Mg4TaAg5 (P4/mmm)

Mg4TaAg5 was derived from Mg4ZrAg5 (P4/mmm) by replacing Zr by Ta.

How was it computed?
The geometry is from r2SCAN (VASP, 450 eV cutoff) under symmetry constraints. Single-point runs followed with the hybrid HSE06 (VASP). Values from PBEsol (VASP) and the machine-learned potential PET-OMat-S follow a separate relaxation.

Computing times, on virtual CPUs of a shared AMD EPYC server
Method | k-points | One run
r2SCAN (VASP) | 9×9×2 | 4.3 min on 1 CPU
PBEsol (VASP) | 9×9×2 | 1.7 min on 1 CPU
r2SCAN+SOC (VASP) | 9×9×2 | 3.9 min on 6 CPUs
LAK (VASP) | 9×9×2 | 13 min on 1 CPU
TM (VASP) | 9×9×2 | 3.1 min on 8 CPUs
HSE06 (VASP) | 10×10×2 | 15 min on 16 CPUs
N12-SX (VASP) | 10×10×2 | 19 min on 16 CPUs
PET-OMat-S | n/a | under 1 s on 1 CPU
One run is the wall time to compute the 10-atom cell from scratch, at fixed geometry with those k-points, plus any analysis of its bands, orbitals and charges, which differs between methods. HSE06 (VASP) takes its exact exchange from every second k-point along each axis. N12-SX (VASP) takes its exact exchange from every second k-point along each axis.

Optical values are for the mean permittivity over polarisations, from direct transitions, broadened by 0.1 eV or more, and lack excitons, local fields and phonons. They have a k-mesh of their own (14×14×4), which can leave them a few per cent off. Free electrons have Gaussian fillings of 0.2 eV here, and an assumed damping of 0.1 eV. In tests on known metals, the reflectance of orange or red light was typically 5 points off, but up to 30 in coloured ones such as copper and gold. In tests on known crystals, the index and extinction at 193 nm were typically 0.1 off, and at times 0.6. HSE06 tends to make a metal's bands too wide and its moments too large, so a GGA is often nearer to measurement. The density of states is a broadened average over interpolated bands, and can be 20% or more from the value at the Fermi level itself.

Where are the atoms?
The crystal is tetragonal (P4/mmm). Its primitive cell in POSCAR format:
Mg4TaAg5
1.0
0 -2.184 2.184
0 2.184 2.184
-18.5252 0 0
Mg Ta Ag
4 1 5
Direct
0 0 0.2021
0 0 0.7979
0 0 0.401
0 0 0.599
0 0 0
0.5 0.5 0.5
0.5 0.5 0.1039
0.5 0.5 0.8961
0.5 0.5 0.3021
0.5 0.5 0.6979

What does the calculation predict?
Formation energy (eV/atom): r2SCAN gives −0.051, PBEsol gives −0.093, PET-OMat-S gives −0.087
Volume per atom (Å³): r2SCAN gives 17.67, PBEsol gives 17.38, PET-OMat-S gives 18.20
Reflectance at 589 nm (%): r2SCAN gives 64.7, PBEsol gives 70.5
Refractive index at 589 nm: r2SCAN gives 2.55, PBEsol gives 2.08
Extinction coefficient at 193 nm: r2SCAN gives 1.44, PBEsol gives 1.43
Bulk modulus (GPa): PET-OMat-S gives 75
Density of states at E_F (states/eV per atom): r2SCAN gives 0.40, HSE06 gives 0.30, PBEsol gives 0.42

It has no band gap in r2SCAN, and the states at the Fermi level are mainly Ta d, Ag p and Ag d. It has none in HSE06 or N12-SX either. The force field EAM has no result, as it relaxes the crystal to another structure.

What is known of its stability?
At 0 K, PET-OMat-S finds no imaginary vibration in a supercell of 40 atoms.